Relaxed structures: Al6P2AsSb3

In Al6P2AsSb3, one Al atom in 24 (site 5 of 6) was replaced by Ru or Cd. All runs used one cell of 48 atoms, in which the atoms and the lattice relaxed.

Al6P2AsSb3 (Pmm2), relaxed in r2SCAN:
{"group": "Pmm2", "cell": {"a": 4.144, "b": 4.146, "c": 17.541}, "sites": [["Al", "1a", 0, 0, 0.0022], ["Al", "1a", 0, 0, 0.3312], ["Al", "1a", 0, 0, 0.673], ["Al", "1d", 0.5, 0.5, 0.1476], ["Al", "1d", 0.5, 0.5, 0.4891], ["Al", "1d", 0.5, 0.5, 0.8568], ["As", "1c", 0.5, 0, 0.4102], ["P", "1b", 0, 0.5, 0.93], ["P", "1c", 0.5, 0, 0.0745], ["Sb", "1b", 0, 0.5, 0.2395], ["Sb", "1b", 0, 0.5, 0.5811], ["Sb", "1c", 0.5, 0, 0.7648]]}

Ru substituting for Al (site 5 of 6) in Al6P2AsSb3 (Pmm2), 1 in 24, spin-polarized, relaxed in r2SCAN:
{"group": "Fmm2", "cell": {"a": 8.244, "b": 16.45, "c": 35.404}, "sites": [["Al", "4a", 0, 0, 0.1633], ["Al", "4a", 0, 0, 0.3346], ["Al", "4a", 0, 0, 0.499], ["Al", "4a", 0, 0, 0.8344], ["Al", "4a", 0, 0, 0.9983], ["Al", "8c", 0, 0.2446, 0.6638], ["Al", "8c", 0, 0.2499, 0.4988], ["Al", "8c", 0, 0.25, 0.8346], ["Al", "16e", 0.2483, 0.1247, 0.0712], ["Al", "16e", 0.2498, 0.1253, 0.256], ["Al", "16e", 0.2499, 0.125, 0.4261], ["As", "8c", 0, 0.1249, 0.2952], ["As", "8c", 0, 0.1254, 0.7951], ["P", "8b", 0.25, 0.25, 0.0349], ["P", "8c", 0, 0.1249, 0.4626], ["P", "8c", 0, 0.1253, 0.9624], ["P", "8d", 0.2482, 0, 0.0347], ["Ru", "4a", 0, 0, 0.6638], ["Sb", "8b", 0.25, 0.25, 0.2095], ["Sb", "8b", 0.25, 0.25, 0.3802], ["Sb", "8c", 0, 0.1178, 0.617], ["Sb", "8c", 0, 0.1277, 0.118], ["Sb", "8d", 0.2402, 0, 0.7096], ["Sb", "8d", 0.2498, 0, 0.8802]]}

Ru substituting for Al (site 5 of 6) in Al6P2AsSb3 (Pmm2), 1 in 24, spin-polarized, relaxed in PBEsol:
{"group": "Fmm2", "cell": {"a": 8.229, "b": 16.409, "c": 35.26}, "sites": [["Al", "4a", 0, 0, 0.0016], ["Al", "4a", 0, 0, 0.1655], ["Al", "4a", 0, 0, 0.5009], ["Al", "4a", 0, 0, 0.6652], ["Al", "4a", 0, 0, 0.8368], ["Al", "8c", 0, 0.2441, 0.3362], ["Al", "8c", 0, 0.2499, 0.5011], ["Al", "8c", 0, 0.25, 0.1654], ["Al", "16e", 0.2482, 0.1247, 0.9289], ["Al", "16e", 0.2498, 0.1251, 0.7442], ["Al", "16e", 0.2499, 0.1251, 0.5736], ["As", "8c", 0, 0.1246, 0.7048], ["As", "8c", 0, 0.1252, 0.205], ["P", "8b", 0.25, 0.25, 0.4651], ["P", "8c", 0, 0.1249, 0.5372], ["P", "8c", 0, 0.1253, 0.0374], ["P", "8d", 0.2482, 0, 0.9654], ["Ru", "4a", 0, 0, 0.3364], ["Sb", "8b", 0.25, 0.25, 0.1197], ["Sb", "8b", 0.25, 0.25, 0.2906], ["Sb", "8c", 0, 0.1168, 0.3829], ["Sb", "8c", 0, 0.128, 0.882], ["Sb", "8d", 0.2379, 0, 0.2911], ["Sb", "8d", 0.2497, 0, 0.1196]]}

Cd substituting for Al (site 5 of 6) in Al6P2AsSb3 (Pmm2), 1 in 24, spin-polarized, relaxed in r2SCAN:
{"group": "Fmm2", "cell": {"a": 8.248, "b": 16.565, "c": 35.477}, "sites": [["Al", "4a", 0, 0, 0.0013], ["Al", "4a", 0, 0, 0.1659], ["Al", "4a", 0, 0, 0.5011], ["Al", "4a", 0, 0, 0.6654], ["Al", "4a", 0, 0, 0.8375], ["Al", "8c", 0, 0.2486, 0.1643], ["Al", "8c", 0, 0.2493, 0.5022], ["Al", "8c", 0, 0.2496, 0.3367], ["Al", "16e", 0.2471, 0.127, 0.7434], ["Al", "16e", 0.2496, 0.1262, 0.9295], ["Al", "16e", 0.2499, 0.1242, 0.5739], ["As", "8c", 0, 0.1255, 0.2048], ["As", "8c", 0, 0.1272, 0.7034], ["Cd", "4a", 0, 0, 0.3368], ["P", "8b", 0.25, 0.25, 0.4665], ["P", "8c", 0, 0.1239, 0.5376], ["P", "8c", 0, 0.1246, 0.0375], ["P", "8d", 0.2494, 0, 0.9651], ["Sb", "8b", 0.25, 0.25, 0.1188], ["Sb", "8b", 0.25, 0.25, 0.2907], ["Sb", "8c", 0, 0.1253, 0.8827], ["Sb", "8c", 0, 0.1291, 0.3847], ["Sb", "8d", 0.2402, 0, 0.7874], ["Sb", "8d", 0.2493, 0, 0.12]]}

Cd substituting for Al (site 5 of 6) in Al6P2AsSb3 (Pmm2), 1 in 24, spin-polarized, relaxed in PBEsol:
{"group": "Fmm2", "cell": {"a": 8.228, "b": 16.529, "c": 35.354}, "sites": [["Al", "4a", 0, 0, 0.0013], ["Al", "4a", 0, 0, 0.166], ["Al", "4a", 0, 0, 0.5009], ["Al", "4a", 0, 0, 0.6654], ["Al", "4a", 0, 0, 0.8377], ["Al", "8c", 0, 0.2484, 0.1642], ["Al", "8c", 0, 0.2493, 0.5023], ["Al", "8c", 0, 0.2494, 0.3369], ["Al", "16e", 0.2468, 0.127, 0.7435], ["Al", "16e", 0.2497, 0.1263, 0.9297], ["Al", "16e", 0.2499, 0.1241, 0.5736], ["As", "8c", 0, 0.1255, 0.2049], ["As", "8c", 0, 0.1273, 0.7033], ["Cd", "4a", 0, 0, 0.3367], ["P", "8b", 0.25, 0.25, 0.4666], ["P", "8c", 0, 0.1237, 0.5374], ["P", "8c", 0, 0.1246, 0.0373], ["P", "8d", 0.2493, 0, 0.9651], ["Sb", "8b", 0.25, 0.25, 0.1185], ["Sb", "8b", 0.25, 0.25, 0.2909], ["Sb", "8c", 0, 0.1255, 0.8829], ["Sb", "8c", 0, 0.1283, 0.3846], ["Sb", "8d", 0.2407, 0, 0.7876], ["Sb", "8d", 0.2491, 0, 0.1199]]}
